Au3Cu3Sn2 (Pmm2)

Au3Cu3Sn2 was modelled from Ag3Cu3Sn2 (Pmm2; itself made from Cu3Sn by substitution) by replacing Ag by Au.

VASP relaxed the cell in PBEsol, with PBE PAW potentials (Cu, Sn_d, Au), a 500 eV cutoff, Gaussian smearing of 0.1 eV. A copy was also relaxed with the machine-learned potential MACE-MPA-0.

Computing times, on virtual CPUs of a shared server
Method | k-points | One run
PBEsol (VASP) | 8×6×7 | 3.1 min on 2 CPUs
MACE-MPA-0 | n/a | under 1 s on 1 CPU
One run is the wall time to compute the 8-atom cell from scratch, at fixed geometry with those k-points, plus any analysis of its bands, orbitals and charges, which differs between methods.

The density of states is a broadened average over interpolated bands, and can be 20% or more from the value at the Fermi level itself.

Method | Formation energy (eV/atom) | Volume per atom (Å³) | Density of states at E_F (states/eV per atom)
PBEsol | −0.033 | 16.59 | 0.26
MACE-MPA-0 | −0.002 | 17.76 | n/a

It has no band gap in PBEsol.

At 0 K, MACE-MPA-0 finds a vibration that is very soft or unstable.

{"space_group": "Pmm2 (No. 25)", "abc_angstrom": [4.245, 5.841, 5.351], "angles": [90, 90, 90], "sites": [["Cu", "2g", 0, 0.2728, 0.1607], ["Cu", "1b", 0, 0.5, 0.7061], ["Au", "1c", 0.5, 0, 0.2862], ["Au", "2h", 0.5, 0.2582, 0.8444], ["Sn", "1d", 0.5, 0.5, 0.3602], ["Sn", "1a", 0, 0, 0.6374]]}